Relaxed structures: GeBi2S2Te2

In a sheet of GeBi2S2Te2, one S atom in 8 (6-fold site) was replaced by P or Se. All runs used one cell of 28 atoms, in which the atoms and the in-plane lattice relaxed.

P substituting for S (6-fold site) in a sheet of GeBi2S2Te2, 1 in 8, spin-polarized, relaxed in PBEsol (GPAW):
28
Lattice="8.1483 0 0 -4.0742 7.0566 0 0 0 23.5862" pbc="T T F"
Te -2.038 3.529 6.603
Te 2.038 3.529 6.603
Te -4.074 7.055 6.603
Te 4.074 0 6.665
Ge 0 2.352 8.049
Ge 4.074 2.385 8.089
Ge -2.065 5.864 8.089
Ge 2.065 5.864 8.089
Te 4.074 4.704 10.111
Te 2.025 1.183 10.188
Te 6.123 1.183 10.188
Te 0 4.691 10.188
Bi 4.074 0 12.039
Bi 0 0.032 12.144
Bi -2.01 3.513 12.144
Bi 2.01 3.513 12.144
P 0 2.352 13.773
S 4.074 2.354 13.857
S -2.039 5.879 13.857
S 2.039 5.879 13.857
Bi 2.017 1.188 15.653
Bi 6.131 1.188 15.653
Bi 0 4.681 15.653
Bi 4.074 4.704 15.69
S 0 0.006 17.05
S 4.074 0 17.018
S -2.032 3.525 17.05
S 2.032 3.525 17.05

Se substituting for S (6-fold site) in a sheet of GeBi2S2Te2, 1 in 8, relaxed in PBEsol (GPAW):
28
Lattice="8.1956 0 0 -4.0978 7.0976 0 0 0 23.5862" pbc="T T F"
Te 0 0.007 6.598
Te 4.098 0 6.604
Te -2.043 3.545 6.598
Te 2.043 3.545 6.598
Ge 4.098 2.37 8.043
Ge -2.052 5.913 8.043
Ge 2.052 5.913 8.043
Ge 0 2.366 8.063
Te 4.098 4.732 10.122
Te 2.061 1.176 10.201
Te 6.135 1.176 10.201
Te 0 4.745 10.201
Bi 2.079 3.566 12.037
Bi 6.117 3.566 12.037
Bi 4.098 7.063 12.037
Bi 4.098 0 12.116
Se 0 2.366 13.844
S 4.098 2.349 13.866
S -2.035 5.923 13.866
S 2.035 5.923 13.866
Bi 2.073 1.169 15.72
Bi 6.123 1.169 15.72
Bi 4.098 4.732 15.673
Bi 0 4.759 15.72
S 4.098 0 17.118
S 2.063 3.557 17.053
S 6.132 3.557 17.053
S 4.098 7.081 17.053
